Relaxed structures: Sc3Si

Films of Sc3Si were cut with (001), (010), (100) or (110) faces. Each has the bulk's composition, and bare surfaces. The in-plane lattice was held at the bulk's, and all atoms relaxed.

Sc3Si (Pnma), relaxed in r2SCAN:
{"group": "Pnma", "cell": {"a": 7.204, "b": 8.483, "c": 5.728}, "sites": [["Sc", "4c", 0.0313, 0.25, 0.1164], ["Sc", "8d", 0.1732, 0.0528, 0.6574], ["Si", "4c", 0.119, 0.75, 0.4352]]}

Sc3Si (Pnma), relaxed in PBEsol:
{"group": "Pnma", "cell": {"a": 7.165, "b": 8.381, "c": 5.628}, "sites": [["Sc", "4c", 0.0315, 0.25, 0.1112], ["Sc", "8d", 0.1746, 0.0517, 0.6566], ["Si", "4c", 0.1163, 0.75, 0.4351]]}

The (001) surface of Sc3Si (Pnma), 8.4 Å film, relaxed in r2SCAN:
24
Lattice="7.2025 0 0 0 8.4835 0 0 0 20.3906" pbc="T T F"
Sc 1.378 0.508 6.59
Sc 1.378 3.733 6.59
Si 6.447 2.121 6.84
Sc 3.646 6.363 7.089
Si 0.934 6.363 7.449
Sc 4.018 2.121 8.127
Sc 6.119 4.635 8.274
Sc 6.119 8.09 8.274
Sc 2.283 4.676 9.304
Sc 2.283 8.049 9.304
Sc 0.275 2.121 9.396
Si 4.459 6.363 9.732
Si 2.744 2.121 10.659
Sc 6.927 6.363 10.995
Sc 4.92 0.434 11.086
Sc 4.92 3.807 11.086
Sc 1.084 0.394 12.116
Sc 1.084 3.848 12.116
Sc 3.185 6.363 12.264
Si 6.268 2.121 12.941
Sc 3.556 2.121 13.302
Si 0.756 6.363 13.55
Sc 5.824 4.75 13.8
Sc 5.824 7.975 13.8

The (001) surface of Sc3Si (Pnma), 8.4 Å film, relaxed in PBEsol:
24
Lattice="7.1647 0 0 0 8.3812 0 0 0 20.3906" pbc="T T F"
Sc 1.38 0.507 6.651
Sc 1.38 3.684 6.651
Si 6.418 2.095 6.922
Sc 3.605 6.286 7.115
Si 0.913 6.286 7.542
Sc 3.985 2.095 8.163
Sc 6.059 4.583 8.283
Sc 6.059 7.988 8.283
Sc 2.268 4.61 9.334
Sc 2.268 7.962 9.334
Sc 0.256 2.095 9.471
Si 4.424 6.286 9.733
Si 2.74 2.095 10.657
Sc 6.909 6.286 10.92
Sc 4.897 0.419 11.057
Sc 4.897 3.771 11.057
Sc 1.105 0.393 12.107
Sc 1.105 3.798 12.107
Sc 3.18 6.286 12.228
Si 6.252 2.095 12.849
Sc 3.56 2.095 13.276
Si 0.746 6.286 13.469
Sc 5.784 4.697 13.74
Sc 5.784 7.875 13.74

The (010) surface of Sc3Si (Pnma), 12.6 Å film, relaxed in r2SCAN:
24
Lattice="5.7285 0 0 0 7.2025 0 0 0 24.7045" pbc="T T F"
Sc 0.85 2.301 6.582
Sc 2.014 5.903 6.582
Si 2.485 0.862 8.139
Sc 3.536 3.394 8.105
Si 0.379 4.463 8.139
Sc 5.057 6.996 8.105
Sc 0.883 2.339 9.788
Sc 1.982 5.94 9.788
Sc 3.75 1.268 10.692
Sc 4.843 4.869 10.692
Sc 0.672 0.228 12.352
Si 5.346 2.747 12.352
Sc 2.193 3.829 12.352
Si 3.247 6.349 12.352
Sc 3.75 1.268 14.012
Sc 4.843 4.869 14.012
Sc 0.883 2.339 14.916
Sc 1.982 5.94 14.916
Si 2.485 0.862 16.565
Sc 3.536 3.394 16.599
Si 0.379 4.463 16.565
Sc 5.057 6.996 16.599
Sc 0.85 2.301 18.122
Sc 2.014 5.903 18.122

The (010) surface of Sc3Si (Pnma), 12.6 Å film, relaxed in PBEsol:
24
Lattice="5.6277 0 0 0 7.1647 0 0 0 24.7045" pbc="T T F"
Sc 0.787 2.277 6.65
Sc 2.027 5.859 6.65
Si 2.43 0.851 8.184
Sc 3.452 3.373 8.164
Si 0.383 4.433 8.184
Sc 4.989 6.955 8.164
Sc 0.858 2.325 9.822
Sc 1.956 5.907 9.822
Sc 3.678 1.274 10.704
Sc 4.763 4.856 10.704
Sc 0.634 0.231 12.352
Si 5.252 2.754 12.352
Sc 2.18 3.813 12.352
Si 3.189 6.336 12.352
Sc 3.678 1.274 14.001
Sc 4.763 4.856 14.001
Sc 0.858 2.325 14.882
Sc 1.956 5.907 14.882
Si 2.43 0.851 16.52
Sc 3.452 3.373 16.541
Si 0.383 4.433 16.52
Sc 4.989 6.955 16.541
Sc 0.787 2.277 18.055
Sc 2.027 5.859 18.055

The (100) surface of Sc3Si (Pnma), 10.7 Å film, relaxed in r2SCAN:
24
Lattice="8.4835 0 0 0 5.7285 0 0 0 23.2955" pbc="T T F"
Sc 6.363 4.76 6.759
Si 2.121 3.113 7.202
Sc 4.659 2.023 7.484
Sc 8.066 2.023 7.484
Sc 0.439 4.763 8.678
Sc 3.802 4.763 8.678
Si 6.363 0.454 8.99
Sc 2.121 2.318 9.726
Sc 6.363 3.548 9.952
Si 2.121 5.428 10.726
Sc 4.655 0.991 11.073
Sc 8.071 0.991 11.073
Sc 0.413 3.855 12.223
Sc 3.829 3.855 12.223
Si 6.363 2.564 12.569
Sc 2.121 0.684 13.343
Sc 6.363 5.183 13.57
Si 2.121 3.318 14.306
Sc 4.681 1.899 14.617
Sc 8.044 1.899 14.617
Sc 0.417 4.887 15.812
Sc 3.825 4.887 15.812
Si 6.363 0.249 16.094
Sc 2.121 1.895 16.537

The (100) surface of Sc3Si (Pnma), 10.7 Å film, relaxed in PBEsol:
24
Lattice="8.3812 0 0 0 5.6277 0 0 0 23.2955" pbc="T T F"
Sc 6.286 4.677 6.801
Si 2.095 3.062 7.196
Sc 4.609 1.984 7.512
Sc 7.963 1.984 7.512
Sc 0.432 4.705 8.672
Sc 3.759 4.705 8.672
Si 6.286 0.445 9.038
Sc 2.095 2.29 9.712
Sc 6.286 3.451 9.954
Si 2.095 5.328 10.722
Sc 4.59 0.963 11.099
Sc 7.982 0.963 11.099
Sc 0.399 3.777 12.196
Sc 3.791 3.777 12.196
Si 6.286 2.514 12.574
Sc 2.095 0.637 13.342
Sc 6.286 5.103 13.584
Si 2.095 3.259 14.257
Sc 4.622 1.892 14.624
Sc 7.95 1.892 14.624
Sc 0.418 4.798 15.784
Sc 3.773 4.798 15.784
Si 6.286 0.248 16.1
Sc 2.095 1.863 16.495

The (110) surface of Sc3Si (Pnma), 8.2 Å film, relaxed in r2SCAN:
24
Lattice="5.7285 0 0 0 11.1286 0 0 0 20.9111" pbc="T T F"
Sc 4.479 6.217 6.893
Si 3.008 3.997 7.213
Sc 0.159 3.237 7.357
Si 0.535 8.261 7.405
Sc 3.057 9.396 7.579
Sc 0.283 10.798 8.324
Sc 1.605 5.959 8.639
Sc 2.769 1.771 8.712
Sc 4.62 7.779 9.532
Si 5.426 1.969 9.679
Sc 4.339 4.543 9.701
Sc 1.801 8.638 10.375
Sc 3.928 10.65 10.536
Sc 1.39 3.617 11.21
Si 0.302 6.191 11.232
Sc 1.108 0.38 11.379
Sc 2.959 6.389 12.199
Sc 4.124 2.201 12.272
Sc 5.445 8.49 12.587
Sc 2.671 9.892 13.332
Si 5.194 11.028 13.506
Sc 5.569 4.922 13.554
Si 2.721 4.163 13.698
Sc 1.25 1.943 14.019

The (110) surface of Sc3Si (Pnma), 8.2 Å film, relaxed in PBEsol:
24
Lattice="5.6277 0 0 0 11.0263 0 0 0 20.9111" pbc="T T F"
Sc 4.334 6.191 6.958
Si 2.894 3.96 7.293
Sc 0.107 3.213 7.377
Si 0.502 8.195 7.459
Sc 2.993 9.332 7.611
Sc 0.249 10.728 8.308
Sc 2.724 1.711 8.714
Sc 1.513 5.908 8.67
Sc 4.503 7.69 9.572
Si 5.324 1.968 9.685
Sc 4.239 4.507 9.736
Sc 1.726 8.573 10.35
Sc 3.902 10.538 10.561
Sc 1.389 3.577 11.175
Si 0.304 6.116 11.226
Sc 1.125 0.395 11.339
Sc 4.115 2.177 12.241
Sc 2.904 6.374 12.197
Sc 5.378 8.383 12.603
Sc 2.634 9.779 13.3
Sc 5.52 4.871 13.534
Si 5.126 10.915 13.452
Si 2.734 4.125 13.618
Sc 1.294 1.893 13.953
